Trigonal Ru2Rh3Co3 from first principles

The starting structure is that of Rh (P6_3/mmc), with 1/4 of the Rh replaced by Ru and 3/8 of the Rh replaced by Co in one ordered arrangement.

Structure relaxed by PBEsol in the program VASP. Also run on that structure: r2SCAN (VASP). Relaxed separately: the machine-learned potential PET-OMat-S.

Computing times, on virtual CPUs of a shared server
Method | k-points | One run
PBEsol (VASP) | 16×16×2 | 3 min on 4 CPUs
r2SCAN (VASP) | 16×16×2 | 15 min on 4 CPUs
PET-OMat-S | n/a | under 1 s on 1 CPU
One run is the wall time to compute the 8-atom cell from scratch, at fixed geometry with those k-points, plus any analysis of its bands, orbitals and charges, which differs between methods.

The density of states is a broadened average over interpolated bands, and can be 20% or more from the value at the Fermi level itself. The spins were started parallel, and another order may lie lower.

The crystal is trigonal (P3m1). Its primitive cell in POSCAR format:
Ru2Rh3Co3
1.0
2.6351 0 0
-1.3175 2.2821 0
0 0 16.6539
Co Ru Rh
3 2 3
Direct
0 0 0.2516
0 0 0.499
0 0 0.7461
0 0 0.0036
0.3333 0.6667 0.1306
0.6667 0.3333 0.3757
0.3333 0.6667 0.6231
0.6667 0.3333 0.8703

At 0 K, PET-OMat-S finds no imaginary vibration at the zone centre. In PBEsol it is unstable against its elements.

Formation energy (eV/atom): PBEsol gives 0.089, PET-OMat-S gives 0.074
Bulk modulus (GPa): PET-OMat-S gives 188
Density of states within 0.4 eV of E_F (states/eV per atom): PBEsol gives 1.26, r2SCAN gives 1.00